Computed properties of NbPd2CoSi4 (Pm)

NbPd2CoSi4 was derived from ZrPd2NiSi4 (Pm; itself made from NiSi by substitution) by replacing Ni by Co, then replacing Zr by Nb.

The geometry is from r2SCAN (VASP, 450 eV cutoff) under symmetry constraints. Values from PBEsol (VASP) and the machine-learned potential PET-OMat-S follow a separate relaxation.

Computing times, on virtual CPUs of a shared Intel Xeon server
Method | k-points | One run
r2SCAN (VASP) | 7×11×7 | not given
r2SCAN (GPAW) | 7×11×7 | 12 min on 8 CPUs
PBEsol (VASP) | 7×11×7 | not given
OFR2 (VASP) | 7×11×7 | not given
PET-OMat-S | n/a | under 1 s on 1 CPU
One run is the wall time to compute the 8-atom cell from scratch, at fixed geometry with those k-points, plus any analysis of its bands, orbitals and charges, which differs between methods.

The properties listed below are for a state with no moment on Co. The density of states is a broadened average over interpolated bands, and can be 20% or more from the value at the Fermi level itself.

Property | r2SCAN | PBEsol | PET-OMat-S
Formation energy (eV/atom) | −0.382 | −0.523 | −0.408
Volume per atom (Å³) | 14.04 | 13.76 | 14.34
Bulk modulus (GPa) | n/a | n/a | 140
Density of states at E_F (states/eV per atom) | 0.34 | 0.37 | n/a

It has no band gap in r2SCAN, and the states at the Fermi level are mainly Co d, Nb d and Pd d.

At 0 K, PET-OMat-S finds no imaginary vibration in a supercell of 64 atoms.

The crystal is monoclinic (Pm). Its primitive cell in POSCAR format:
NbPd2CoSi4
1.0
0 1.0604 5.4158
3.6433 0 0
0 5.6824 -0.058
Si Co Nb Pd
4 1 1 2
Direct
0.8691 0.5 0.5711
0.1089 0 0.3111
0.3401 0.5 0.9377
0.6866 0 0.1256
0.9558 0.5 0.1659
0.4094 0.5 0.3848
0.5736 0 0.7183
0.0565 0 0.7854